Relaxed structures: TaNb2MoGe8

In TaNb2MoGe8, one Ge atom in 16 (site 1 of 8) was replaced by Al or Ga. All runs used one cell of 24 atoms, in which the atoms and the lattice relaxed.

TaNb2MoGe8 (Pm), relaxed in r2SCAN (our DFT code):
{"group": "Pm", "cell": {"a": 6.465, "b": 3.477, "c": 8.878, "beta": 90.3}, "sites": [["Ge", "1a", 0.0782, 0, 0.3712], ["Ge", "1a", 0.1288, 0, 0.9547], ["Ge", "1a", 0.5758, 0, 0.1273], ["Ge", "1a", 0.6317, 0, 0.5453], ["Ge", "1b", 0.3703, 0.5, 0.4573], ["Ge", "1b", 0.4308, 0.5, 0.8709], ["Ge", "1b", 0.8653, 0.5, 0.0372], ["Ge", "1b", 0.9204, 0.5, 0.6364], ["Mo", "1a", 0.7453, 0, 0.8281], ["Nb", "1b", 0.2531, 0.5, 0.1709], ["Nb", "1b", 0.7536, 0.5, 0.328], ["Ta", "1a", 0.2468, 0, 0.6725]]}

TaNb2MoGe8 (Pm), relaxed in PBEsol (our DFT code):
{"group": "Pm", "cell": {"a": 6.437, "b": 3.447, "c": 8.837, "beta": 90.26}, "sites": [["Ge", "1a", 0.075, 0, 0.3715], ["Ge", "1a", 0.1295, 0, 0.9546], ["Ge", "1a", 0.5729, 0, 0.1279], ["Ge", "1a", 0.6325, 0, 0.5455], ["Ge", "1b", 0.3697, 0.5, 0.4566], ["Ge", "1b", 0.4335, 0.5, 0.8707], ["Ge", "1b", 0.8647, 0.5, 0.038], ["Ge", "1b", 0.9232, 0.5, 0.6358], ["Mo", "1a", 0.7463, 0, 0.8276], ["Nb", "1b", 0.2521, 0.5, 0.1714], ["Nb", "1b", 0.7529, 0.5, 0.3277], ["Ta", "1a", 0.2476, 0, 0.6728]]}

TaNb2MoGe8 (Pm), relaxed in vdW-DF2 (VASP):
{"group": "Pm", "cell": {"a": 6.716, "b": 3.646, "c": 9.13, "beta": 90.41}, "sites": [["Ge", "1a", 0.3694, 0, 0.4572], ["Ge", "1a", 0.4331, 0, 0.8611], ["Ge", "1a", 0.8644, 0, 0.0379], ["Ge", "1a", 0.9244, 0, 0.6479], ["Ge", "1b", 0.0735, 0.5, 0.3556], ["Ge", "1b", 0.1299, 0.5, 0.9548], ["Ge", "1b", 0.5727, 0.5, 0.141], ["Ge", "1b", 0.6312, 0.5, 0.545], ["Mo", "1b", 0.7446, 0.5, 0.8303], ["Nb", "1a", 0.2566, 0, 0.1682], ["Nb", "1a", 0.7571, 0, 0.3317], ["Ta", "1b", 0.2432, 0.5, 0.6692]]}

TaNb2MoGe8 (Pm), relaxed in HSE06 (our DFT code):
{"group": "Pm", "cell": {"a": 6.452, "b": 3.457, "c": 8.85, "beta": 90.27}, "sites": [["Ge", "1a", 0.0766, 0, 0.3719], ["Ge", "1a", 0.1289, 0, 0.9546], ["Ge", "1a", 0.5739, 0, 0.1273], ["Ge", "1a", 0.6324, 0, 0.5452], ["Ge", "1b", 0.3705, 0.5, 0.4564], ["Ge", "1b", 0.4334, 0.5, 0.8721], ["Ge", "1b", 0.8645, 0.5, 0.037], ["Ge", "1b", 0.9209, 0.5, 0.6362], ["Mo", "1a", 0.746, 0, 0.8277], ["Nb", "1b", 0.2522, 0.5, 0.1713], ["Nb", "1b", 0.7526, 0.5, 0.3273], ["Ta", "1a", 0.2481, 0, 0.673]]}

Al substituting for Ge (site 1 of 8) in TaNb2MoGe8 (Pm), 1 in 16, relaxed in r2SCAN (our DFT code):
24
Lattice="0 -6.9179 0 6.4802 -3.459 -0.0011 -0.0017 3.459 8.9185" pbc="T T T"
Ge 0.87 -5.19 0.332
Ge 0.87 -1.728 0.332
Ge 2.773 -6.918 1.122
Ge 2.737 -3.459 1.119
Nb 4.84 -8.66 1.515
Nb 4.84 -5.175 1.515
Nb 1.635 -5.218 2.897
Nb 1.635 -1.7 2.897
Ge 5.974 -3.459 3.316
Al 6.012 -6.918 3.452
Ge 4.097 -5.215 4.069
Ge 4.097 -1.703 4.069
Ge 2.392 -3.459 4.842
Ge 2.374 0 4.881
Ge 0.491 -1.761 5.641
Ge 0.491 1.761 5.641
Ta 4.849 -6.918 6.04
Ta 4.87 -3.459 6.009
Mo 1.648 -3.459 7.376
Mo 1.623 0 7.375
Ge 3.67 -5.181 7.766
Ge 3.67 -1.737 7.766
Ge 5.64 -3.459 8.516
Ge 5.645 0 8.519

Al substituting for Ge (site 1 of 8) in TaNb2MoGe8 (Pm), 1 in 16, relaxed in PBEsol (our DFT code):
24
Lattice="0 -6.8641 0 6.453 -3.4321 0.0022 0.0028 3.4321 8.8763" pbc="T T T"
Ge 0.869 -5.15 0.341
Ge 0.869 -1.714 0.341
Ge 2.777 -6.864 1.125
Ge 2.742 -3.432 1.124
Nb 4.82 -8.595 1.512
Nb 4.82 -5.133 1.512
Nb 1.634 -5.177 2.887
Nb 1.634 -1.687 2.887
Ge 5.974 -3.432 3.291
Al 6 -6.864 3.412
Ge 4.086 -5.173 4.047
Ge 4.086 -1.691 4.047
Ge 2.379 -3.432 4.824
Ge 2.366 0 4.861
Ge 0.479 -1.741 5.622
Ge 0.479 1.741 5.622
Ta 4.832 -6.864 6.013
Ta 4.85 -3.432 5.983
Mo 1.639 -3.432 7.341
Mo 1.615 0 7.339
Ge 3.642 -5.142 7.727
Ge 3.642 -1.722 7.727
Ge 5.613 -3.432 8.478
Ge 5.62 0 8.479

Al substituting for Ge (site 1 of 8) in TaNb2MoGe8 (Pm), 1 in 16, relaxed in vdW-DF2 (VASP):
24
Lattice="0 -7.2615 0 6.7266 -3.6308 0.0056 0.0074 3.6308 9.1491" pbc="T T T"
Ge 0.906 -5.447 0.351
Ge 0.906 -1.814 0.351
Ge 2.918 -7.262 1.336
Ge 2.863 -3.631 1.29
Nb 4.995 -9.086 1.53
Nb 4.995 -5.437 1.53
Nb 1.666 -5.465 3.015
Nb 1.666 -1.797 3.015
Ge 6.244 -3.631 3.258
Al 6.212 -7.262 3.409
Ge 4.277 -5.473 4.173
Ge 4.277 -1.789 4.173
Ge 2.488 -3.631 4.968
Ge 2.484 0 5.001
Ge 0.499 -1.846 5.872
Ge 0.499 1.846 5.872
Ta 5.092 -3.631 6.138
Ta 5.065 -7.262 6.171
Mo 1.736 -3.631 7.598
Mo 1.707 0 7.588
Ge 3.789 -5.435 7.858
Ge 3.789 -1.827 7.858
Ge 5.866 -3.631 8.748
Ge 5.87 0 8.751

Al substituting for Ge (site 1 of 8) in TaNb2MoGe8 (Pm), 1 in 16, relaxed in HSE06 (our DFT code):
24
Lattice="0 -6.8795 0 6.4668 -3.4397 0.0009 0.0009 3.4397 8.8948" pbc="T T T"
Ge 0.874 -5.163 0.33
Ge 0.874 -1.716 0.33
Ge 2.777 -6.879 1.12
Ge 2.739 -3.44 1.115
Nb 4.833 -8.616 1.514
Nb 4.833 -5.143 1.514
Nb 1.639 -5.191 2.884
Nb 1.639 -1.688 2.884
Ge 5.971 -3.44 3.312
Al 6.005 -6.879 3.437
Ge 4.088 -5.185 4.052
Ge 4.088 -1.695 4.052
Ge 2.383 -3.44 4.829
Ge 2.367 0 4.871
Ge 0.492 -1.748 5.637
Ge 0.492 1.748 5.637
Ta 4.837 -6.879 6.025
Ta 4.853 -3.44 5.999
Mo 1.644 -3.44 7.353
Mo 1.618 0 7.354
Ge 3.65 -5.153 7.757
Ge 3.65 -1.726 7.757
Ge 5.63 -3.44 8.493
Ge 5.634 0 8.493

Ga substituting for Ge (site 1 of 8) in TaNb2MoGe8 (Pm), 1 in 16, relaxed in r2SCAN (our DFT code):
24
Lattice="0 -6.941 0 6.4689 -3.4705 0.0189 0.0259 3.4705 8.9068" pbc="T T T"
Ge 0.865 -5.208 0.34
Ge 0.865 -1.733 0.34
Ge 2.756 -6.941 1.143
Ge 2.728 -3.471 1.133
Nb 4.82 -8.696 1.523
Nb 4.82 -5.186 1.523
Nb 1.627 -5.219 2.92
Nb 1.627 -1.722 2.92
Ga 5.981 -6.941 3.336
Ge 5.977 -3.471 3.317
Ge 4.109 -5.225 4.084
Ge 4.109 -1.716 4.084
Ge 2.406 -3.471 4.859
Ge 2.394 0 4.875
Ge 0.526 -1.75 5.666
Ge 0.526 1.75 5.666
Ta 4.879 -6.941 6.028
Ta 4.89 -3.471 6.013
Mo 1.669 -3.471 7.381
Mo 1.656 0 7.38
Ge 3.696 -5.201 7.767
Ge 3.696 -1.74 7.767
Ge 5.655 -3.471 8.525
Ge 5.66 0 8.518

Ga substituting for Ge (site 1 of 8) in TaNb2MoGe8 (Pm), 1 in 16, relaxed in PBEsol (our DFT code):
24
Lattice="0 -6.8843 0 6.4416 -3.4422 0.0207 0.0284 3.4422 8.8627" pbc="T T T"
Ge 0.864 -5.166 0.348
Ge 0.864 -1.718 0.348
Ge 2.762 -6.884 1.144
Ge 2.734 -3.442 1.134
Nb 4.802 -8.627 1.52
Nb 4.802 -5.142 1.52
Nb 1.623 -5.177 2.907
Nb 1.623 -1.707 2.907
Ga 5.978 -6.884 3.306
Ge 5.972 -3.442 3.296
Ge 4.096 -5.182 4.058
Ge 4.096 -1.702 4.058
Ge 2.393 -3.442 4.838
Ge 2.382 0 4.854
Ge 0.51 -1.733 5.639
Ge 0.51 1.733 5.639
Ta 4.858 -6.884 5.999
Ta 4.867 -3.442 5.986
Mo 1.659 -3.442 7.343
Mo 1.646 0 7.342
Ge 3.667 -5.16 7.727
Ge 3.667 -1.725 7.727
Ge 5.629 -3.442 8.484
Ge 5.636 0 8.475

Ga substituting for Ge (site 1 of 8) in TaNb2MoGe8 (Pm), 1 in 16, relaxed in vdW-DF2 (VASP):
24
Lattice="0 -7.2944 0 6.7219 -3.6472 0.0332 0.0458 3.6472 9.1373" pbc="T T T"
Ge 0.9 -5.475 0.365
Ge 0.9 -1.82 0.365
Ge 2.895 -7.294 1.338
Ge 2.848 -3.647 1.298
Nb 4.97 -9.141 1.543
Nb 4.97 -5.448 1.543
Nb 1.664 -5.488 3.049
Nb 1.664 -1.807 3.049
Ga 6.262 -7.294 3.206
Ge 6.243 -3.647 3.27
Ge 4.288 -5.492 4.195
Ge 4.288 -1.802 4.195
Ge 2.518 -3.647 4.988
Ge 2.511 0 5.007
Ge 0.54 -1.835 5.92
Ge 0.54 1.835 5.92
Ta 5.124 -3.647 6.148
Ta 5.121 -7.294 6.165
Mo 1.767 -3.647 7.61
Mo 1.743 0 7.603
Ge 3.837 -5.465 7.874
Ge 3.837 -1.829 7.874
Ge 5.888 -3.647 8.764
Ge 5.896 0 8.758

Ga substituting for Ge (site 1 of 8) in TaNb2MoGe8 (Pm), 1 in 16, relaxed in HSE06 (our DFT code):
24
Lattice="0 -6.8998 0 6.4574 -3.4499 0.0185 0.0253 3.4499 8.8829" pbc="T T T"
Ge 0.869 -5.179 0.337
Ge 0.869 -1.721 0.337
Ge 2.764 -6.9 1.138
Ge 2.731 -3.45 1.128
Nb 4.814 -8.649 1.521
Nb 4.814 -5.151 1.521
Nb 1.634 -5.19 2.904
Nb 1.634 -1.71 2.904
Ga 5.981 -6.9 3.328
Ge 5.978 -3.45 3.316
Ge 4.1 -5.194 4.065
Ge 4.1 -1.706 4.065
Ge 2.397 -3.45 4.847
Ge 2.385 0 4.862
Ge 0.522 -1.738 5.655
Ge 0.522 1.738 5.655
Ta 4.862 -6.9 6.016
Ta 4.872 -3.45 6.002
Mo 1.66 -3.45 7.357
Mo 1.647 0 7.356
Ge 3.672 -5.17 7.756
Ge 3.672 -1.73 7.756
Ge 5.643 -3.45 8.501
Ge 5.647 0 8.491
